Relaxed structures: Fe5PtPd4

Films of Fe5PtPd4 were cut with (110) or (101) faces. Each has the bulk's composition, and bare surfaces. Indices refer to the conventional cell of the ordered crystal (P4/mmm). On the tetragonal axes of the simpler crystal in which Pd and Pt aren't told apart, (110) is of the type {110} and (101) is of the type {501}. The in-plane lattice was held at the bulk's, and all atoms relaxed.

Fe5PtPd4 (P4/mmm), spin-polarized, relaxed in r2SCAN:
{"group": "P4/mmm", "cell": {"a": 2.714, "c": 18.662}, "sites": [["Fe", "1b", 0, 0, 0.5], ["Fe", "2g", 0, 0, 0.1], ["Fe", "2g", 0, 0, 0.3002], ["Pd", "2h", 0.5, 0.5, 0.2005], ["Pd", "2h", 0.5, 0.5, 0.4001], ["Pt", "1c", 0.5, 0.5, 0]]}

The (110) surface of Fe5PtPd4 (P4/mmm), 7.6 Å film, spin-polarized, relaxed in r2SCAN:
40
Lattice="18.6623 0 0 0 3.8383 0 0 0 18.6689" pbc="T T F"
Pd 3.754 0 6.441
Pd 14.908 0 6.441
Pt 0 0 6.466
Pd 7.451 0 6.46
Pd 11.211 0 6.46
Fe 1.755 1.919 6.487
Fe 16.908 1.919 6.487
Fe 5.584 1.919 6.626
Fe 9.331 1.919 6.631
Fe 13.078 1.919 6.626
Fe 1.868 0 8.321
Fe 16.794 0 8.321
Fe 5.57 0 8.368
Fe 9.331 0 8.354
Fe 13.092 0 8.368
Pt 0 1.919 8.386
Pd 3.689 1.919 8.358
Pd 7.457 1.919 8.382
Pd 11.206 1.919 8.382
Pd 14.974 1.919 8.358
Pt 0 0 10.283
Pd 3.689 0 10.311
Pd 7.457 0 10.286
Pd 11.206 0 10.286
Pd 14.974 0 10.311
Fe 1.868 1.919 10.348
Fe 5.57 1.919 10.301
Fe 9.331 1.919 10.315
Fe 13.092 1.919 10.301
Fe 16.794 1.919 10.348
Fe 5.584 0 12.043
Fe 9.331 0 12.038
Fe 13.078 0 12.043
Fe 1.755 0 12.181
Fe 16.908 0 12.181
Pt 0 1.919 12.203
Pd 3.754 1.919 12.228
Pd 7.451 1.919 12.209
Pd 11.211 1.919 12.209
Pd 14.908 1.919 12.228

The (110) surface of Fe5PtPd4 (P4/mmm), 7.6 Å film, spin-polarized, relaxed in PBEsol:
40
Lattice="18.5558 0 0 0 3.7794 0 0 0 18.6689" pbc="T T F"
Pt 0 0 6.503
Pd 3.724 0 6.472
Pd 7.411 0 6.493
Pd 11.145 0 6.493
Pd 14.831 0 6.472
Fe 1.804 1.89 6.583
Fe 16.752 1.89 6.583
Fe 5.559 1.89 6.665
Fe 9.278 1.89 6.672
Fe 12.997 1.89 6.665
Fe 1.864 0 8.339
Fe 16.692 0 8.339
Fe 5.549 0 8.368
Fe 9.278 0 8.36
Fe 13.007 0 8.368
Pt 0 1.89 8.4
Pd 3.689 1.89 8.377
Pd 7.415 1.89 8.392
Pd 11.141 1.89 8.392
Pd 14.867 1.89 8.377
Pt 0 0 10.269
Pd 3.689 0 10.292
Pd 7.415 0 10.276
Pd 11.141 0 10.276
Pd 14.867 0 10.292
Fe 1.864 1.89 10.33
Fe 5.549 1.89 10.301
Fe 9.278 1.89 10.308
Fe 13.007 1.89 10.301
Fe 16.692 1.89 10.33
Fe 5.559 0 12.004
Fe 9.278 0 11.997
Fe 12.997 0 12.004
Fe 1.804 0 12.086
Fe 16.752 0 12.086
Pt 0 1.89 12.166
Pd 3.724 1.89 12.197
Pd 7.411 1.89 12.176
Pd 11.145 1.89 12.176
Pd 14.831 1.89 12.197

The (101) surface of Fe5PtPd4 (P4/mmm), 10.6 Å film, spin-polarized, relaxed in r2SCAN:
40
Lattice="18.8586 0 0 0 2.7141 0 0 0 23.052" pbc="T T F"
Fe 1.733 0 6.468
Pd 11.619 1.357 6.748
Pd 14.705 1.357 6.969
Fe 5.587 0 7.107
Pt 18.579 1.357 7.305
Fe 9.502 0 7.745
Pd 3.499 1.357 7.77
Fe 16.53 0 8.225
Pd 7.354 1.357 8.399
Fe 13.108 0 8.479
Fe 1.308 0 8.876
Pd 11.05 1.357 9.36
Fe 5.168 0 9.48
Pd 14.936 1.357 9.862
Pt 17.948 1.357 10.049
Fe 8.897 0 10.204
Pd 3.028 1.357 10.472
Fe 12.727 0 10.952
Pd 6.793 1.357 11.105
Fe 0.949 0 11.408
Fe 16.377 0 11.644
Pd 10.533 1.357 11.947
Fe 4.599 0 12.1
Pd 14.299 1.357 12.581
Fe 8.429 0 12.848
Pt 18.237 1.357 13.003
Pd 2.391 1.357 13.19
Fe 12.159 0 13.572
Pd 6.277 1.357 13.692
Fe 16.018 0 14.177
Fe 4.218 0 14.573
Pd 9.973 1.357 14.653
Fe 0.797 0 14.827
Fe 7.824 0 15.308
Pd 13.827 1.357 15.282
Pt 17.606 1.357 15.747
Fe 11.739 0 15.945
Pd 2.622 1.357 16.084
Pd 5.707 1.357 16.304
Fe 15.593 0 16.584

The (101) surface of Fe5PtPd4 (P4/mmm), 10.6 Å film, spin-polarized, relaxed in PBEsol:
40
Lattice="18.7473 0 0 0 2.6724 0 0 0 23.052" pbc="T T F"
Fe 1.64 0 6.499
Pd 11.581 1.336 6.83
Pd 14.537 1.336 6.943
Fe 5.54 0 7.157
Pt 18.4 1.336 7.359
Fe 9.471 0 7.8
Pd 3.433 1.336 7.761
Fe 16.325 0 8.231
Pd 7.327 1.336 8.429
Fe 13.067 0 8.544
Fe 1.267 0 8.893
Pd 11.002 1.336 9.405
Fe 5.117 0 9.486
Pd 14.847 1.336 9.949
Pt 17.796 1.336 10.056
Fe 8.851 0 10.233
Pd 2.993 1.336 10.429
Fe 12.669 0 10.991
Pd 6.74 1.336 11.09
Fe 0.924 0 11.347
Fe 16.3 0 11.705
Pd 10.484 1.336 11.962
Fe 4.555 0 12.061
Pd 14.231 1.336 12.624
Fe 8.373 0 12.819
Pt 18.175 1.336 12.996
Pd 2.377 1.336 13.103
Fe 12.107 0 13.566
Pd 6.222 1.336 13.647
Fe 15.957 0 14.159
Fe 4.157 0 14.508
Pd 9.897 1.336 14.623
Fe 0.899 0 14.821
Fe 7.753 0 15.252
Pd 13.791 1.336 15.291
Pt 17.571 1.336 15.693
Fe 11.684 0 15.895
Pd 2.687 1.336 16.109
Pd 5.643 1.336 16.222
Fe 15.584 0 16.553
